Relaxed structures: LaCuNiGe2

Films of LaCuNiGe2 with (100) faces were cut to different thicknesses. Each has the bulk's composition, and bare surfaces. The in-plane lattice was held at the bulk's, and all atoms relaxed.

The (100) surface of LaCuNiGe2 (I-4m2), 4.2 Å film, relaxed in r2SCAN (VASP):
10
Lattice="9.9771 0 0 0 4.2049 0 0 0 15.086" pbc="T T F"
Ge 8.848 2.102 6.05
Cu 7.658 0 6.35
Ge 1.411 2.102 6.66
La 4.717 2.102 6.699
Ni 2.309 0 7.286
Ni 7.298 2.102 7.8
Ge 6.399 0 8.426
La 9.706 0 8.387
Cu 2.669 2.102 8.736
Ge 3.86 0 9.036

The (100) surface of LaCuNiGe2 (I-4m2), 4.2 Å film, relaxed in PBEsol (Quantum ESPRESSO):
10
Lattice="9.8874 0 0 0 4.1684 0 0 0 15.086" pbc="T T F"
Ge 8.727 2.084 6.055
Cu 7.529 0 6.415
Ge 1.41 2.084 6.538
La 4.734 2.084 6.749
Ni 2.318 0 7.191
Ni 7.261 2.084 7.895
La 9.678 0 8.337
Ge 6.354 0 8.548
Cu 2.586 2.084 8.671
Ge 3.783 0 9.031

The (100) surface of LaCuNiGe2 (I-4m2), 6.3 Å film, relaxed in r2SCAN (VASP):
15
Lattice="9.9771 0 0 0 4.2049 0 0 0 17.1721" pbc="T T F"
Ge 1.405 2.102 6.33
La 4.869 2.102 6.51
Ge 8.67 2.102 6.498
Ni 2.402 0 6.699
Cu 7.578 0 6.656
La 0.084 0 8.586
Ge 3.723 0 8.586
Ge 6.236 0 8.586
Cu 2.489 2.102 8.586
Ni 7.462 2.102 8.586
Ni 2.402 0 10.473
Cu 7.578 0 10.516
La 4.869 2.102 10.662
Ge 8.67 2.102 10.674
Ge 1.405 2.102 10.842

The (100) surface of LaCuNiGe2 (I-4m2), 6.3 Å film, relaxed in PBEsol (Quantum ESPRESSO):
15
Lattice="9.8874 0 0 0 4.1684 0 0 0 17.1721" pbc="T T F"
Ge 1.381 2.084 6.327
La 4.844 2.084 6.532
Ge 8.604 2.084 6.5
Ni 2.376 0 6.714
Cu 7.497 0 6.655
La 0.074 0 8.586
Ge 3.696 0 8.586
Ge 6.181 0 8.586
Cu 2.459 2.084 8.586
Ni 7.396 2.084 8.586
Ni 2.376 0 10.458
Cu 7.497 0 10.517
La 4.844 2.084 10.64
Ge 8.604 2.084 10.672
Ge 1.381 2.084 10.845

The (100) surface of LaCuNiGe2 (I-4m2), 8.3 Å film, relaxed in r2SCAN (VASP):
20
Lattice="9.9771 0 0 0 4.2049 0 0 0 19.2581" pbc="T T F"
Ge 1.461 2.102 6.3
Ge 8.814 2.102 6.347
La 4.652 2.102 6.606
Cu 7.714 0 6.655
Ni 2.442 0 6.846
Ni 7.394 2.102 8.268
La 0.099 0 8.506
Ge 6.211 0 8.515
Cu 2.473 2.102 8.614
Ge 3.636 0 8.865
Ge 8.624 2.102 10.394
Cu 7.461 0 10.644
Ge 1.223 2.102 10.743
La 5.088 2.102 10.752
Ni 2.406 0 10.99
Ni 7.431 2.102 12.412
Cu 2.726 2.102 12.603
La 9.641 0 12.652
Ge 3.825 0 12.911
Ge 6.449 0 12.958

The (100) surface of LaCuNiGe2 (I-4m2), 8.3 Å film, relaxed in PBEsol (Quantum ESPRESSO):
20
Lattice="9.8874 0 0 0 4.1684 0 0 0 19.2581" pbc="T T F"
Ge 1.453 2.084 6.295
Ge 8.689 2.084 6.351
La 4.682 2.084 6.612
Cu 7.577 0 6.672
Ni 2.446 0 6.839
Ni 7.325 2.084 8.304
La 0.085 0 8.495
Ge 6.165 0 8.59
Cu 2.457 2.084 8.566
Ge 3.615 0 8.868
Ge 8.559 2.084 10.39
Cu 7.401 0 10.692
Ge 1.221 2.084 10.668
La 5.029 2.084 10.763
Ni 2.381 0 10.954
Ni 7.389 2.084 12.419
La 9.626 0 12.646
Cu 2.633 2.084 12.587
Ge 3.745 0 12.907
Ge 6.397 0 12.963
